Relaxed structures: CaAuP

In CaAuP, every Au atom was replaced by Cu, Rh or Pt. Each began in the structure of CaAuP, and the atoms and the lattice relaxed within its symmetry.

CaAuP (P63/mmc), relaxed in LDA (Quantum ESPRESSO):
{"group": "P6_3/mmc", "cell": {"a": 4.187, "c": 7.728}, "sites": [["Au", "2c", "1/3", "2/3", 0.25], ["Ca", "2a", 0, 0, 0], ["P", "2d", "1/3", "2/3", 0.75]]}

CaCuP (P63/mmc), relaxed in LDA (Quantum ESPRESSO):
{"group": "P6_3/mmc", "cell": {"a": 3.934, "c": 7.69}, "sites": [["Ca", "2a", 0, 0, 0], ["Cu", "2c", "1/3", "2/3", 0.25], ["P", "2d", "1/3", "2/3", 0.75]]}

CaRhP (P63/mmc), relaxed in r2SCAN (VASP):
{"group": "P6_3/mmc", "cell": {"a": 3.949, "c": 8.671}, "sites": [["Ca", "2a", 0, 0, 0], ["P", "2d", "1/3", "2/3", 0.75], ["Rh", "2c", "1/3", "2/3", 0.25]]}

CaRhP (P63/mmc), relaxed in PBEsol (VASP):
{"group": "P6_3/mmc", "cell": {"a": 3.931, "c": 8.554}, "sites": [["Ca", "2a", 0, 0, 0], ["P", "2d", "1/3", "2/3", 0.75], ["Rh", "2c", "1/3", "2/3", 0.25]]}

CaRhP (P63/mmc), relaxed in LDA (Quantum ESPRESSO):
{"group": "P6_3/mmc", "cell": {"a": 3.906, "c": 8.393}, "sites": [["Ca", "2a", 0, 0, 0], ["P", "2d", "1/3", "2/3", 0.75], ["Rh", "2c", "1/3", "2/3", 0.25]]}

CaPtP (P63/mmc), relaxed in LDA (Quantum ESPRESSO):
{"group": "P6_3/mmc", "cell": {"a": 3.984, "c": 8.268}, "sites": [["Ca", "2a", 0, 0, 0], ["P", "2d", "1/3", "2/3", 0.75], ["Pt", "2c", "1/3", "2/3", 0.25]]}

CaRhP (P63/mmc), held on the lattice of CaAuP, spin-polarized, relaxed in r2SCAN (VASP):
{"group": "P6_3/mmc", "cell": {"a": 4.262, "c": 7.947}, "sites": [["Ca", "2a", 0, 0, 0], ["P", "2d", "1/3", "2/3", 0.75], ["Rh", "2c", "1/3", "2/3", 0.25]]}

CaRhP (P63/mmc), held on the lattice of CaAuP, spin-polarized, relaxed in PBEsol (VASP):
{"group": "P6_3/mmc", "cell": {"a": 4.232, "c": 7.839}, "sites": [["Ca", "2a", 0, 0, 0], ["P", "2d", "1/3", "2/3", 0.75], ["Rh", "2c", "1/3", "2/3", 0.25]]}

CaRhP (P63/mmc), held on the lattice of CaAuP, spin-polarized, relaxed in LDA (Quantum ESPRESSO):
{"group": "P6_3/mmc", "cell": {"a": 4.189, "c": 7.716}, "sites": [["Ca", "2a", 0, 0, 0], ["P", "2d", "1/3", "2/3", 0.75], ["Rh", "2c", "1/3", "2/3", 0.25]]}
